Relaxed structures: NiGaS2Br2

One point defect at a time was put into NiGaS2Br2: S vacancy (site 2 of 2); Ni vacancy; S interstitial. The perfect cell has 24 atoms. Its lattice was held, and the atoms relaxed.

NiGaS2Br2 (Pmm2), spin-polarized, relaxed in rVV10:
{"group": "Pmm2", "cell": {"a": 3.512, "b": 5.0, "c": 7.533}, "sites": [["Br", "1a", 0, 0, 0.6267], ["Br", "1d", 0.5, 0.5, 0.3468], ["Ga", "1c", 0.5, 0, 0.8808], ["Ni", "1b", 0, 0.5, 0.1208], ["S", "1a", 0, 0, 0.0981], ["S", "1d", 0.5, 0.5, 0.9269]]}

A neutral S vacancy (site 2 of 2) in NiGaS2Br2 (Pmm2), 24-atom cell, spin-polarized, relaxed in rVV10:
{"group": "Fmm2", "cell": {"a": 9.999, "b": 14.047, "c": 15.067}, "sites": [["Br", "4a", 0, 0, 0.3163], ["Br", "4a", 0, 0, 0.8207], ["Br", "8c", 0, 0.2457, 0.306], ["Br", "16e", 0.2389, 0.1213, 0.1754], ["Ga", "8c", 0, 0.1202, 0.4434], ["Ga", "8c", 0, 0.14, 0.9274], ["Ni", "8b", 0.25, 0.25, 0.0591], ["Ni", "8d", 0.2466, 0, 0.5648], ["S", "4a", 0, 0, 0.5536], ["S", "8c", 0, 0.2495, 0.5474], ["S", "16e", 0.24, 0.1193, 0.9656]]}

A neutral Ni vacancy in NiGaS2Br2 (Pmm2), 24-atom cell, spin-polarized, relaxed in rVV10:
{"group": "Fmm2", "cell": {"a": 9.999, "b": 14.047, "c": 15.067}, "sites": [["Br", "8b", 0.25, 0.25, 0.0642], ["Br", "8c", 0, 0.1255, 0.4265], ["Br", "8c", 0, 0.1261, 0.9154], ["Br", "8d", 0.2484, 0, 0.5667], ["Ga", "16e", 0.2399, 0.123, 0.6941], ["Ni", "4a", 0, 0, 0.3096], ["Ni", "8c", 0, 0.2459, 0.3123], ["S", "8b", 0.25, 0.25, 0.3014], ["S", "8c", 0, 0.1251, 0.2138], ["S", "8c", 0, 0.1536, 0.6984], ["S", "8d", 0.233, 0, 0.3031]]}

A neutral S interstitial in NiGaS2Br2 (Pmm2), 24-atom cell, spin-polarized, relaxed in rVV10:
25
Lattice="-7.0234 4.9997 0 7.0234 4.9997 0 0 4.9997 -7.5334" pbc="T T T"
S -3.516 9.817 -6.814
S 0.004 10.182 -6.814
S -0.056 4.971 -6.675
Ni -3.378 7.439 -6.698
S 3.567 10.028 -6.675
Ni -0.134 12.56 -6.698
Ni 0.039 7.489 -6.441
Ni 3.472 7.51 -6.441
Br -5.268 7.5 -5.172
Br -1.696 7.544 -4.818
Br 5.208 7.455 -4.818
Br 1.756 7.5 -4.726
Br 3.587 4.468 -2.797
Br 0.031 4.841 -2.783
Br -3.543 5.158 -2.783
Br -0.075 10.531 -2.797
S 2.658 7.067 -1.191
S 0.854 7.932 -1.191
Ga -1.756 5 -0.905
Ga 1.794 4.856 -0.821
Ga 5.268 5 -0.838
Ga -5.306 5.144 -0.821
S -1.562 2.495 -0.456
S -1.95 7.504 -0.456
S 1.756 2.5 -0.324
